Relaxed structures: TiO2

One point defect at a time was put into TiO2: O vacancy; H interstitial. The perfect cell has 24 atoms. Its lattice was held, and the atoms relaxed.

A neutral O vacancy in TiO2 (P42/mnm), 24-atom cell, spin-polarized, relaxed in LDA:
{"group": "Imm2", "cell": {"a": 6.432, "b": 11.668, "c": 6.432}, "sites": [["O", "2a", 0, 0, 0.2038], ["O", "2a", 0, 0, 0.7993], ["O", "2b", 0, 0.5, 0.844], ["O", "4d", 0, 0.2394, 0.7918], ["O", "4d", 0, 0.2481, 0.1937], ["O", "8e", 0.1928, 0.3806, 0.4974], ["O", "8e", 0.2029, 0.1253, 0.5007], ["Ti", "2a", 0, 0, 0.5043], ["Ti", "2b", 0, 0.5, 0.5601], ["Ti", "4d", 0, 0.1173, 0.0023], ["Ti", "4d", 0, 0.2502, 0.4867], ["Ti", "4d", 0, 0.3528, 0.9755]]}

A neutral H interstitial in TiO2 (P42/mnm), 24-atom cell, relaxed in LDA:
25
Lattice="-4.5481 4.5481 0 -4.5481 -4.5481 0 4.5481 0 5.8342" pbc="T T T"
Ti -4.515 -4.413 0.024
O -3.222 -3.008 0.012
O -5.901 -1.351 0.006
O -1.33 -1.329 0
O -3.256 1.49 0.002
Ti -2.305 -1.994 1.459
O -3.648 -0.714 1.459
H -6.492 0.232 1.459
O -5.691 0.838 1.459
O -0.956 0.926 1.459
Ti -2.328 2.271 1.459
O -3.528 3.833 1.459
O -3.222 -3.008 2.905
O -1.33 -1.329 2.917
Ti 0.033 0.135 2.893
O -3.256 1.49 2.915
O -1.353 3.197 2.911
Ti -4.549 0.017 3.014
O -0.943 -3.612 4.381
Ti -2.261 -2.215 4.375
O -3.618 -0.783 4.397
O 0.93 -0.783 4.355
O -0.943 0.936 4.37
Ti -2.261 2.333 4.376
Ti -0.001 0.017 5.738
